Crystal record: HfZr2VN4 (P4mm)

The starting structure is that of HfN (Fm-3m), with 1/2 of the Hf replaced by Zr and 1/4 of the Hf replaced by V in one ordered arrangement.

PBE: plane-wave DFT (VASP), gave the structure
MACE-MPA-0: machine-learned potential, relaxed for itself

Computing times, on virtual CPUs of a shared server
Method | k-points | One run
PBE (VASP) | 12×12×4 | 5.2 min on 2 CPUs
MACE-MPA-0 | n/a | under 1 s on 1 CPU
One run is the wall time to compute the 8-atom cell from scratch, at fixed geometry with those k-points, plus any analysis of its bands, orbitals and charges, which differs between methods.

A machine-learned potential finds that this structure, once disturbed, distorts and gains at least 6 meV per atom. The density of states is a broadened average over interpolated bands, and can be 20% or more from the value at the Fermi level itself. Bulk HfZr2VN4 was computed with parallel spins. At its relaxed geometry under PBE, one antiparallel start ends about 80 meV per magnetic atom higher, and no other order was tried. The k-mesh alone can make changes of about 3% in the density of states, so its trend here is hardly resolved.

Property | PBE | MACE-MPA-0
Formation energy (eV/atom) | −1.525 | −1.550
Spin moment per atom (μB) | 0.21 | n/a
Volume per atom (Å³) | 11.42 | 11.45
Bulk modulus (GPa) | n/a | 249
Density of states at E_F (states/eV per atom) | 0.50 | n/a

It has no band gap in PBE, and the states at the Fermi level are mainly V d and Zr d.

At 0 K, MACE-MPA-0 finds it unstable, with imaginary vibration in a supercell of 32 atoms (down to 59i cm⁻¹).

{"space_group": "P4mm (No. 99)", "abc_angstrom": [3.192, 3.192, 8.969], "angles": [90, 90, 90], "sites": [["N", "1a", 0, 0, 0.2527], ["N", "1b", 0.5, 0.5, 0.4927], ["N", "1a", 0, 0, 0.7467], ["N", "1b", 0.5, 0.5, 0.0077], ["V", "1b", 0.5, 0.5, 0.2479], ["Zr", "1a", 0, 0, 0.0126], ["Zr", "1b", 0.5, 0.5, 0.7519], ["Hf", "1a", 0, 0, 0.4877]]}